Trigonal Sn8Ge4Pb3Si from first principles

This crystal was built from Sn2GeSi (P3m1; itself made from Si by substitution) by replacing 75% of the Si by Pb in an ordered pattern.

The geometry is from r2SCAN (VASP, 500 eV cutoff) under symmetry constraints. Values from PBEsol (VASP) and the machine-learned potential PET-OMAD-S follow a separate relaxation.

Computing times, on virtual CPUs of a shared AMD EPYC server
Method | k-points | One run
r2SCAN (VASP) | 5×5×5 | 3.3 min on 16 CPUs
PBEsol (VASP) | 5×5×5 | 2.5 min on 12 CPUs
r2SCAN+rVV10 (VASP) | 5×5×5 | 8 min on 8 CPUs
PET-OMAD-S | n/a | under 1 s on 1 CPU
One run is the wall time to compute the 16-atom cell from scratch, at fixed geometry with those k-points, plus any analysis of its bands, orbitals and charges, which differs between methods.

The density of states is a broadened average over interpolated bands, and can be 20% or more from the value at the Fermi level itself.

Formation energy (eV/atom): r2SCAN gives 0.148, PBEsol gives 0.163, PET-OMAD-S gives 0.136
Volume per atom (Å³): r2SCAN gives 32.06, PBEsol gives 31.63, PET-OMAD-S gives 31.69
Bulk modulus (GPa): PET-OMAD-S gives 43
Density of states within 0.4 eV of E_F (states/eV per atom): r2SCAN gives 0.18, PBEsol gives 0.23

It has no band gap in r2SCAN.

At 0 K, PET-OMAD-S finds no imaginary vibration at the zone centre. In r2SCAN it is unstable against its elements.

The crystal is trigonal (P3m1). Its primitive cell in fractional coordinates:
a, b, c = 7.395, 8.95, 8.95 Å; α, β, γ = 120°, 90°, 90°
Pb 0.0525 0.166 0.3319
Pb 0.0525 0.166 0.834
Pb 0.0525 0.6681 0.834
Si 0.0445 0.6667 0.3333
Ge 0.9378 0.3612 0.1806
Ge 0.9367 0.3333 0.6667
Ge 0.9378 0.8194 0.1806
Ge 0.9378 0.8194 0.6388
Sn 0.5762 0.3448 0.1724
Sn 0.5792 0.3333 0.6667
Sn 0.5762 0.8276 0.1724
Sn 0.5762 0.8276 0.6552
Sn 0.4461 0.1654 0.3307
Sn 0.4461 0.1654 0.8346
Sn 0.4019 0.6667 0.3333
Sn 0.4461 0.6693 0.8346